Fe2CrMoO8 (C2/m)

The starting structure is that of MgMoO4 (C2/m), with Mg replaced by Fe, and the Mo on one of its sites replaced by Cr.

Method
VASP relaxed the atoms and the lattice in PBE+U, with PBE PAW potentials (O, Cr_pv, Fe_pv, Mo_pv), a 520 eV cutoff, Gaussian smearing of 0.05 eV, U = 3.7 eV on Cr d, U = 5.3 eV on Fe d, U = 4.38 eV on Mo d and 3×3×4 k-points along the computed cell's own vectors. r2SCAN was run once at that geometry, with no U, from the same starting spins. Its potential for Cr has the 3p shell in the core. The spins are collinear and spin–orbit coupling is left out, so no moment has an orbital part. An atom's moment is the part within a sphere round it, so the atoms' moments needn't add up to the cell's. In a test, such moments on V to Ni lay typically 0.2 to 0.4 μB from measured ordered moments. In a test, a search of spin orders like the one below ended with antiparallel spins for three in four known antiferromagnets, and with parallel ones for seven in eight ferromagnets.

Computing times, on virtual CPUs of a shared server
Method | k-points | Work | Runs | Total CPU time
PBE+U (VASP) | 3×3×4 | 1 cell of 24 atoms, relaxed | 6 | 21 h
r2SCAN (VASP) | 3×3×4 | 1 cell of 24 atoms, fixed geometry | 1 | 11 h
A total includes any relaxation, mostly from another method's geometry, and further runs for band edges, spin states, other properties or references, whose cells and meshes can differ.

The PBE+U formation energy is against the pure elements, each relaxed by the same method but with no U on Cr, Fe or Mo. It includes the fitted corrections of Wang et al. (2021) that the Materials Project uses: −0.687 eV for each O, −1.999 eV for each Cr, −2.256 eV for each Fe and −3.202 eV for each Mo. In a test on known compounds, such values lay typically 0.05 eV per atom from measured enthalpies, and over 0.18 in one case of ten. It doesn't show whether the crystal is stable against other compounds.

Structure
The crystal is monoclinic (C2/m). Its 24-atom cell in JSON:
{"lattice_angstrom": [[5.1, -4.7613, 0.1064], [5.1, 4.7613, 0.1064], [-1.9285, 0.0, 6.7516]], "species": ["O", "O", "O", "O", "O", "O", "O", "O", "O", "O", "O", "O", "O", "O", "O", "O", "Cr", "Cr", "Fe", "Fe", "Fe", "Fe", "Mo", "Mo"], "fractional": [[0.7033, 0.7033, 0.6581], [0.2967, 0.2967, 0.3419], [0.9964, 0.2825, 0.0393], [0.7175, 0.0036, 0.9607], [0.0036, 0.7175, 0.9607], [0.2825, 0.9964, 0.0393], [0.6446, 0.6446, 0.0269], [0.3554, 0.3554, 0.9731], [0.3947, 0.7045, 0.3042], [0.2955, 0.6053, 0.6958], [0.6053, 0.2955, 0.6958], [0.7045, 0.3947, 0.3042], [0.7167, 0.0079, 0.39], [0.2833, 0.9921, 0.61], [0.9921, 0.2833, 0.61], [0.0079, 0.7167, 0.39], [0.771, 0.771, 0.8994], [0.229, 0.229, 0.1006], [0.7048, 0.7048, 0.3536], [0.2952, 0.2952, 0.6464], [0.6857, 0.3143, 0.0], [0.3143, 0.6857, 0.0], [0.7504, 0.2496, 0.5], [0.2496, 0.7504, 0.5]]}

Spin moments in μB, in the same order of atoms:
PBE+U: 0.01 0.01 0.01 0.01 0.01 0.01 0.02 0.02 0.02 0.02 0.02 0.02 0.01 0.01 0.01 0.01 0.10 0.10 3.75 3.75 3.75 3.75 0.11 0.11
r2SCAN: 0.08 0.08 0.08 0.08 0.08 0.08 0.08 0.08 0.07 0.07 0.07 0.07 0.05 0.05 0.05 0.05 −0.29 −0.29 3.75 3.75 3.75 3.75 0.06 0.06

Results
Net spin moment of the 24-atom cell: PBE+U gives 16.00 μB, r2SCAN gives 16.00 μB
Formation energy: PBE+U gives −1.809 eV/atom
Volume: PBE+U gives 13.74 Å³ per atom

In PBE+U the state given has parallel spins, and a gap at the computed k-points. Its spins started with sizes of 4 μB on Cr, 5 μB on Fe and 1 μB on Mo. The crystal was first relaxed from a start with parallel spins, and two other patterns of signs were then tried at that geometry. The first state is the one given. The nearest other had antiparallel spins that don't cancel, with a net moment of 8.00 μB for this cell, and lay within 1 meV per atom of Fe of it, above or below. So small a difference leaves the true order open. The relaxation kept the symmetry of the atoms and their starting spins. Any distortions of under 0.02 Å were then averaged out.